Relaxed structures: HfZrVN3

Superlattices of HfZrVN3 and HfZrNbN3 were built with (0001) interfaces. Each has n planes of V and then n of Nb, and n was varied. Each stands free: its atoms and lattice relaxed, so the two kinds of layer share one in-plane lattice. The two pure crystals are given unstrained, in the same structure.

Hf2Zr2NbVN6 (P3m1), 2 + 2 superlattice, spin-polarized, relaxed in PBE:
{"group": "P3m1", "cell": {"a": 3.186, "c": 30.702}, "sites": [["Hf", "1c", "2/3", "1/3", 0.2105], ["Hf", "1c", "2/3", "1/3", 0.4662], ["Hf", "1c", "2/3", "1/3", 0.7112], ["Hf", "1c", "2/3", "1/3", 0.9555], ["N", "1a", 0, 0, 0.1679], ["N", "1a", 0, 0, 0.4236], ["N", "1a", 0, 0, 0.6681], ["N", "1a", 0, 0, 0.9123], ["N", "1b", "1/3", "2/3", 0.2517], ["N", "1b", "1/3", "2/3", 0.5063], ["N", "1b", "1/3", "2/3", 0.751], ["N", "1b", "1/3", "2/3", 0.9962], ["N", "1c", "2/3", "1/3", 0.0799], ["N", "1c", "2/3", "1/3", 0.3353], ["N", "1c", "2/3", "1/3", 0.5805], ["N", "1c", "2/3", "1/3", 0.8252], ["Nb", "1a", 0, 0, 0.0388], ["Nb", "1a", 0, 0, 0.2945], ["V", "1a", 0, 0, 0.5459], ["V", "1a", 0, 0, 0.7897], ["Zr", "1b", "1/3", "2/3", 0.1226], ["Zr", "1b", "1/3", "2/3", 0.3779], ["Zr", "1b", "1/3", "2/3", 0.6221], ["Zr", "1b", "1/3", "2/3", 0.8669]]}
